Tetragonal CoAuCu2In8 from first principles

This crystal was derived from AuCuIn4 (P4/mmm) by replacing 50% of the Au by Ag in an ordered pattern, then replacing Ag by Co.

How was it computed?
r2SCAN: meta-GGA DFT (our DFT code), gave the structure
HSE06: hybrid DFT (our DFT code), relaxed for itself
PBEsol: plane-wave DFT (our DFT code), relaxed for itself

Computing times, on virtual CPUs of a shared AMD EPYC server
Method | k-points | One run
r2SCAN (our DFT code) | 5×5×5 | 58 s on 1 CPU
r2SCAN (VASP) | 5×5×5 | not given
PBEsol (our DFT code) | 5×5×5 | 38 s on 1 CPU
r2SCAN (our DFT code, second run) | 5×5×5 | 42 s on 1 CPU
MS-PBEl (VASP) | 5×5×5 | not given
HSE06 (our DFT code) | 5×5×5 | 60 s on 8 CPUs
One run is the wall time to compute the 12-atom cell from scratch, at fixed geometry with those k-points, plus any analysis of its bands, orbitals and charges, which differs between methods.

The properties listed below are for a state with no moment on Co. HSE06 tends to make a metal's bands too wide and its moments too large, so a GGA is often nearer to measurement. The density of states is a broadened average over interpolated bands, and can be 20% or more from the value at the Fermi level itself.

What does the calculation predict?
Property | r2SCAN | HSE06 | PBEsol
Formation energy (eV/atom) | −0.093 | −0.038 | −0.065
Volume per atom (Å³) | 21.13 | 21.33 | 20.74
Bulk modulus (GPa) | n/a | 73 | 79
Density of states within 0.4 eV of E_F (states/eV per atom) | 0.45 | 0.37 | 0.47
Highest phonon at Γ (cm⁻¹) | n/a | 201 | 204

It has no band gap in r2SCAN, and the states at the Fermi level are mainly In p and Co d. It has none in HSE06 either.

What is known of its stability?
At 0 K, PBEsol finds no imaginary vibration at the zone centre.

Where are the atoms?
The crystal is tetragonal (I4/mmm). Its primitive cell in POSCAR format:
CoAuCu2In8
1.0
-4.5112 4.5112 0
-4.5112 -4.5112 0
4.5112 0 6.2285
Cu In Co Au
2 8 1 1
Direct
0 0 0
0.5 0.5 0
0.3632 0.8632 0.2487
0.8855 0.3855 0.2487
0.6145 0.1145 0.7513
0.1368 0.6368 0.7513
0.8855 0.8632 0.2487
0.3632 0.3855 0.2487
0.1368 0.1145 0.7513
0.6145 0.6368 0.7513
0.25 0.75 0.5
0.75 0.25 0.5